Crystal record: SbVBr8 (P2)

The starting structure is that of ZrCl4 (P2/c), with Cl replaced by Br and Zr replaced by equal parts of Sb and V in one ordered arrangement.

We optimised the atoms and lattice with plane-wave PBE+D3(BJ) in VASP, keeping the symmetry. We then ran G0W0@PBE (VASP) on the result. For comparison we relaxed it with the machine-learned potential SevenNet-l3i5+D3(BJ).

Computing times, on virtual CPUs of a shared server
Method | k-points | One run
PBE+D3(BJ) (VASP) | 4×3×4 | not given
r2SCAN (GPAW) | 4×3×4 | 9.7 min on 6 CPUs
G0W0@PBE (VASP) | 2×2×2 | not given
SevenNet-l3i5+D3(BJ) | n/a | under 1 s on 1 CPU
One run is the wall time to compute the 10-atom cell from scratch, at fixed geometry with those k-points, plus any analysis of its bands, orbitals and charges, which differs between methods.

The G0W0@PBE k-mesh misses a band edge, which was reached by a step of 0.16 eV along the PBE+D3(BJ) bands. The formation energy's elemental references include the Br2 molecule.

data_SbVBr8
_symmetry_space_group_name_H-M 'P2'
_symmetry_Int_Tables_number 3
_cell_length_a 6.423
_cell_length_b 7.649
_cell_length_c 6.563
_cell_angle_alpha 90
_cell_angle_beta 108.55
_cell_angle_gamma 90
loop_
_atom_site_label
_atom_site_fract_x
_atom_site_fract_y
_atom_site_fract_z
V1 0 0.1575 0
Br1 0.233 0.3544 0.2328
Br2 0.235 0.8999 0.2167
Br3 0.7639 0.1341 0.2283
Br4 0.7253 0.6143 0.2693
Sb1 0 0.8371 0.5

Method | Band gap (eV) | Formation energy (eV/atom) | Volume per atom (Å³) | Highest TO phonon at Γ (cm⁻¹)
PBE+D3(BJ) | 0.24 | −0.854 | 30.57 | 294
G0W0@PBE | 1.18 | n/a | n/a | n/a
SevenNet-l3i5+D3(BJ) | n/a | −0.842 | 30.60 | 328

The PBE+D3(BJ) gap is so narrow that the bands may be crossed or inverted. Local-orbital LDA in the program CP2K disagrees on the volume per atom, giving 28.30 Å³. The hybrid HSE06 in the program VASP has no result, as it failed a test of convergence.

At 0 K, PBE+D3(BJ) finds it unstable, with imaginary vibration at the zone centre (down to 38i cm⁻¹).